Relaxed structures: HfPtS4

Hydrostatic pressure was applied to HfPtS4. The atoms and the lattice relaxed at each pressure.

HfPtS4 (P1), at 1.5 GPa, relaxed in r2SCAN+D3(BJ) (VASP):
24
Lattice="-6.4647 1.7149 -0.0423 0.0006 6.88 0.0946 -0.5189 -1.8593 -10.751" pbc="T T T"
S -2.832 1.627 -9.723
S -2.652 4.953 -9.495
Pt -4.482 3.33 -9.417
Hf -4.524 -0.293 -9.327
S -6.172 1.638 -9.205
S -6.31 4.907 -9.131
S -4.349 3.446 -7.027
S -4.155 -0.135 -6.882
Hf -6.013 1.511 -6.665
Pt -6.008 5.139 -6.733
S -1.236 1.722 -6.521
S -1.353 5.016 -6.368
S -5.781 5.274 -4.349
S -5.637 1.694 -4.215
Hf -1.01 1.682 -3.995
Pt -0.995 5.22 -3.979
S -2.703 3.562 -3.745
S -2.784 6.851 -3.733
S -0.761 5.008 -1.603
S -0.673 1.721 -1.524
Pt -2.476 3.353 -1.351
Hf -2.472 6.884 -1.221
S -4.257 1.709 -1.116
S -4.162 5.008 -1.06

HfPtS4 (P1), at 1.5 GPa, relaxed in rev-vdW-DF2 (VASP):
24
Lattice="-6.4436 1.715 -0.0211 -0.0064 6.8553 0.1034 -0.4838 -1.866 -10.7422" pbc="T T T"
S -2.794 1.592 -9.707
Pt -4.433 3.325 -9.41
S -2.564 4.947 -9.443
Hf -4.492 -0.342 -9.269
S -6.124 1.622 -9.182
S -6.315 4.871 -9.127
S -4.32 3.428 -7.009
S -4.078 -0.129 -6.834
Pt -5.983 5.136 -6.715
Hf -5.985 1.474 -6.622
S -1.233 1.696 -6.526
S -1.39 4.996 -6.37
S -5.763 5.273 -4.316
S -5.542 1.724 -4.185
Hf -1 1.635 -3.979
Pt -0.984 5.248 -3.971
S -2.681 3.555 -3.763
S -2.826 6.85 -3.702
S -0.753 4.99 -1.583
S -0.604 1.694 -1.512
Pt -2.458 3.301 -1.356
Hf -2.463 6.898 -1.172
S -4.287 1.685 -1.085
S -4.136 4.984 -1.079

HfPtS4 (P1), at 3 GPa, relaxed in r2SCAN+D3(BJ) (VASP):
24
Lattice="-6.3616 1.7002 0.0069 0.005 6.8423 0.1002 -0.434 -1.8602 -10.6491" pbc="T T T"
S -2.693 1.595 -9.598
S -2.503 4.915 -9.356
Pt -4.337 3.299 -9.297
Hf -4.387 -0.312 -9.205
S -6.032 1.617 -9.091
S -6.168 4.864 -9.018
S -4.209 3.412 -6.913
S -4.017 -0.144 -6.769
Hf -5.876 1.492 -6.559
Pt -5.867 5.101 -6.623
S -1.204 1.705 -6.473
S -1.314 4.985 -6.307
S -5.635 5.239 -4.243
S -5.485 1.691 -4.123
Hf -0.97 1.672 -3.95
Pt -0.943 5.201 -3.927
S -2.655 3.548 -3.71
S -2.739 6.819 -3.677
S -0.698 4.972 -1.553
S -0.618 1.698 -1.491
Pt -2.421 3.322 -1.321
Hf -2.409 6.833 -1.18
S -4.203 1.688 -1.083
S -4.104 4.974 -1.039

HfPtS4 (P1), at 3 GPa, relaxed in rev-vdW-DF2 (VASP):
24
Lattice="-6.3399 1.699 0.0259 -0.0005 6.8183 0.1078 -0.4023 -1.8653 -10.635" pbc="T T T"
S -2.658 1.558 -9.578
Pt -4.29 3.295 -9.289
S -2.419 4.912 -9.301
Hf -4.359 -0.359 -9.147
S -5.988 1.601 -9.065
S -6.175 4.828 -9.012
S -4.18 3.392 -6.894
S -3.943 -0.136 -6.721
Pt -5.842 5.099 -6.604
Hf -5.85 1.457 -6.513
S -1.204 1.682 -6.475
S -1.35 4.966 -6.305
S -5.614 5.24 -4.209
S -5.391 1.725 -4.092
Hf -0.96 1.634 -3.93
Pt -0.931 5.233 -3.916
S -2.635 3.544 -3.73
S -2.779 6.821 -3.647
S -0.549 1.667 -1.476
S -0.686 4.95 -1.53
Pt -2.402 3.268 -1.328
S -4.23 1.661 -1.056
S -4.08 4.948 -1.062
Hf -2.398 6.839 -1.136

HfPtS4 (P1), at 6 GPa, relaxed in r2SCAN+D3(BJ) (VASP):
24
Lattice="-6.2206 1.6773 0.068 0.0095 6.7735 0.1076 -0.3274 -1.8564 -10.4908" pbc="T T T"
S -2.516 1.543 -9.413
S -2.308 4.854 -9.151
Pt -4.148 3.251 -9.124
Hf -4.21 -0.339 -9.023
S -5.848 1.583 -8.923
S -5.987 4.791 -8.854
S -4.023 3.358 -6.752
S -3.833 -0.149 -6.605
Pt -5.68 5.04 -6.467
Hf -5.697 1.467 -6.406
S -1.17 1.679 -6.394
S -1.268 4.931 -6.211
S -5.44 5.185 -4.093
S -5.275 1.694 -3.994
Hf -0.919 1.66 -3.878
Pt -0.875 5.172 -3.846
S -2.593 3.524 -3.664
S -2.684 6.764 -3.596
S -0.612 4.906 -1.48
S -0.543 1.655 -1.442
Pt -2.347 3.265 -1.284
Hf -2.326 6.737 -1.124
S -4.13 1.65 -1.04
S -4.029 4.911 -1.018

HfPtS4 (P1), at 6 GPa, relaxed in rev-vdW-DF2 (VASP):
24
Lattice="-6.1977 1.6751 0.0841 0.0055 6.7506 0.1138 -0.3005 -1.8598 -10.47" pbc="T T T"
S -2.483 1.504 -9.389
Pt -4.104 3.246 -9.114
S -2.229 4.852 -9.093
Hf -4.187 -0.383 -8.966
S -5.809 1.568 -8.892
S -5.994 4.756 -8.844
S -3.997 3.335 -6.73
S -3.761 -0.142 -6.557
Hf -5.671 1.429 -6.356
S -1.173 1.654 -6.397
Pt -5.656 5.036 -6.444
S -1.305 4.913 -6.203
S -5.416 5.19 -4.054
S -5.184 1.734 -3.962
Hf -0.91 1.634 -3.862
Pt -0.864 5.207 -3.83
S -2.579 3.525 -3.682
S -2.721 6.772 -3.567
S -0.598 4.882 -1.452
S -0.474 1.623 -1.429
Pt -2.328 3.208 -1.293
Hf -2.311 6.743 -1.089
S -4.158 1.619 -1.016
S -4.002 4.885 -1.044
